Computed properties of La3AlS6 (P3m1)

La3AlS6 was modelled from La3YO6 (P3m1; itself made from La2O3 by substitution) by replacing O by S, then replacing Y by Al.

r2SCAN: meta-GGA DFT (our DFT code), gave the structure
HSE06: hybrid DFT (VASP), relaxed for itself

Computing times, on virtual CPUs of a shared Intel Xeon server
Method | k-points | One run
r2SCAN (our DFT code) | 6×6×2 | 69 s on 1 CPU
r2SCAN+SOC (our DFT code) | 6×6×2 | 2.6 min on 1 CPU
SCAN0 (VASP) | 4×4×1 | not given
HSE06 (VASP) | 4×4×1 | not given
One run is the wall time to compute the 10-atom cell from scratch, at fixed geometry with those k-points, plus any analysis of its bands, orbitals and charges, which differs between methods. Semilocal runs correct the energies, forces and stresses of SCAN0 (VASP) and HSE06 (VASP) for a coarse k-mesh, and a single run's time leaves them out.

A machine-learned potential finds that this structure, once disturbed, distorts and gains at least 177 meV per atom. The formation energy's elemental references include the S8 molecule. The HSE06 k-mesh is coarse, which can put its gap about 0.05 eV off.

Band gap (eV): r2SCAN gives 1.46, HSE06 gives 1.84
Formation energy (eV/atom): r2SCAN gives −1.939, HSE06 gives −1.829
Volume per atom (Å³): r2SCAN gives 24.84, HSE06 gives 24.52
Harmonic-mean electron mass (m_e): r2SCAN gives 1.677, HSE06 gives 1.193

In r2SCAN the valence edge is mainly S p; the conduction edge is mainly Al s and S p. SCAN0 typically makes a semiconductor's gap 0.7 eV too wide. The hybrid SCAN0 in the program VASP disagrees on the band gap, giving 2.74 eV. The machine-learned potential PET-OMAD-S+D3(BJ) disagrees on the volume per atom, giving 22.69 Å³.

At 0 K, r2SCAN finds it unstable, with imaginary vibration at the zone centre (down to 97i cm⁻¹).

The crystal is trigonal (P3m1). Its primitive cell in JSON:
{"lattice_angstrom": [[4.4881, 0.0, 0.0], [-2.244, 3.8868, 0.0], [0.0, 0.0, 14.2393]], "species": ["S", "S", "S", "S", "S", "S", "Al", "La", "La", "La"], "fractional": [[0.0, 0.0, 0.2026], [0.6667, 0.3333, 0.3502], [0.3333, 0.6667, 0.0136], [0.0, 0.0, 0.67], [0.6667, 0.3333, 0.8189], [0.3333, 0.6667, 0.4842], [0.0, 0.0, 0.3666], [0.6667, 0.3333, 0.1277], [0.0, 0.0, 0.874], [0.6667, 0.3333, 0.5923]]}